Relaxed structures: Zr2PdNiSn2

One point defect at a time was put into Zr2PdNiSn2: Sn-on-Ni antisite; Pd-on-Zr antisite (10-fold site); H interstitial. The perfect cell has 24 atoms. Its lattice was held, and the atoms relaxed.

Zr2PdNiSn2 (R3m), relaxed in PBEsol (Quantum ESPRESSO):
{"group": "R3m", "cell": {"a": 4.377, "c": 21.454}, "sites": [["Ni", "3a", 0, 0, 0.6243], ["Pd", "3a", 0, 0, 0.1256], ["Sn", "3a", 0, 0, 0.2528], ["Sn", "3a", 0, 0, 0.7467], ["Zr", "3a", 0, 0, 0.5029], ["Zr", "3a", 0, 0, 0.9976]]}

A neutral Sn-on-Ni antisite in Zr2PdNiSn2 (R3m), 24-atom cell, relaxed in PBEsol (Quantum ESPRESSO):
{"group": "R3m", "cell": {"a": 8.755, "c": 21.454}, "sites": [["Ni", "9b", 0.1669, 0.3337, 0.2094], ["Pd", "3a", 0, 0, 0.3751], ["Pd", "9b", 0.1669, 0.3339, 0.7081], ["Sn", "3a", 0, 0, 0.2512], ["Sn", "3a", 0, 0, 0.7433], ["Sn", "3a", 0, 0, 0.8715], ["Sn", "9b", 0.0223, 0.5112, 0.2496], ["Sn", "9b", 0.1691, 0.3381, 0.0858], ["Zr", "3a", 0, 0, 0.0053], ["Zr", "3a", 0, 0, 0.5016], ["Zr", "9b", 0.0042, 0.5021, 0.9973], ["Zr", "9b", 0.1825, 0.365, 0.8337]]}

A neutral Pd-on-Zr antisite (10-fold site) in Zr2PdNiSn2 (R3m), 24-atom cell, spin-polarized, relaxed in PBEsol (Quantum ESPRESSO):
{"group": "R3m", "cell": {"a": 8.755, "c": 21.454}, "sites": [["Ni", "3a", 0, 0, 0.3758], ["Ni", "9b", 0.011, 0.5055, 0.3771], ["Pd", "3a", 0, 0, 0.0021], ["Pd", "3a", 0, 0, 0.8723], ["Pd", "9b", 0.1681, 0.3363, 0.2073], ["Sn", "3a", 0, 0, 0.2528], ["Sn", "3a", 0, 0, 0.7471], ["Sn", "9b", 0.0126, 0.5063, 0.7441], ["Sn", "9b", 0.1703, 0.3406, 0.59], ["Zr", "3a", 0, 0, 0.4949], ["Zr", "9b", 0.0025, 0.5012, 0.0033], ["Zr", "9b", 0.1672, 0.3344, 0.8299]]}

A neutral H interstitial in Zr2PdNiSn2 (R3m), 24-atom cell, relaxed in PBEsol (Quantum ESPRESSO):
25
Lattice="4.3773 -7.5818 0 4.3773 7.5818 0 0 5.0545 7.1513" pbc="T T T"
Zr 4.371 7.573 0.042
Zr 6.521 -3.807 0.063
Zr 4.346 -0.039 0.063
Zr 6.566 3.785 0.063
Ni 4.354 -5.081 0.922
Ni 2.159 -1.279 0.922
Ni 6.516 -1.298 0.908
Ni 4.369 2.517 0.94
Sn 4.344 -2.552 1.75
Sn 2.171 1.248 1.746
Sn 6.589 1.169 1.744
Sn 4.312 5.114 1.744
H 5.494 3.166 1.835
Zr 6.524 -1.293 3.547
Zr 8.726 2.507 3.525
Zr 6.539 6.295 3.525
Zr 4.349 2.505 3.563
Pd 4.346 -2.551 4.467
Pd 2.159 1.241 4.472
Pd 6.543 1.236 4.469
Pd 4.346 5.04 4.469
Sn 4.349 -0.024 5.445
Sn 2.159 3.769 5.445
Sn 6.54 3.77 5.442
Sn 4.355 7.564 5.463
